VNiSi4 (R-3m)

VNiSi4 was built from TiNiSi4 (R-3m; itself made from NiSi2 by substitution) by replacing Ti by V.

Structure relaxed by PBEsol in the program VASP. Relaxed separately: the machine-learned potential PET-OMat-S.

Computing times, on virtual CPUs of a shared server
Method | k-points | One run
PBEsol (VASP) | 11×11×11 | 3 min on 2 CPUs
PET-OMat-S | n/a | under 1 s on 1 CPU
One run is the wall time to compute the 6-atom cell from scratch, at fixed geometry with those k-points, plus any analysis of its bands, orbitals and charges, which differs between methods.

The density of states is a broadened average over interpolated bands, and can be 20% or more from the value at the Fermi level itself. The properties listed below are for a state with no moment on Ni.

The crystal is trigonal (R-3m). Its primitive cell in fractional coordinates:
a, b, c = 3.644, 3.644, 7.51 Å; α, β, γ = 104.04°, 104.04°, 60°
Si 0.1064 0.1064 0.3192
Si 0.38 0.38 0.1399
Si 0.62 0.62 0.8601
Si 0.8936 0.8936 0.6808
V 0.5 0.5 0.5
Ni 0 0 0

Method | Formation energy (eV/atom) | Volume per atom (Å³) | Bulk modulus (GPa) | Density of states at E_F (states/eV per atom)
PBEsol | −0.297 | 13.81 | n/a | 0.56
PET-OMat-S | −0.223 | 14.15 | 132 | n/a

It has no band gap in PBEsol, and the states at the Fermi level are mainly V d.

At 0 K, PET-OMat-S finds it unstable, with imaginary vibration in a supercell of 24 atoms (down to 58i cm⁻¹).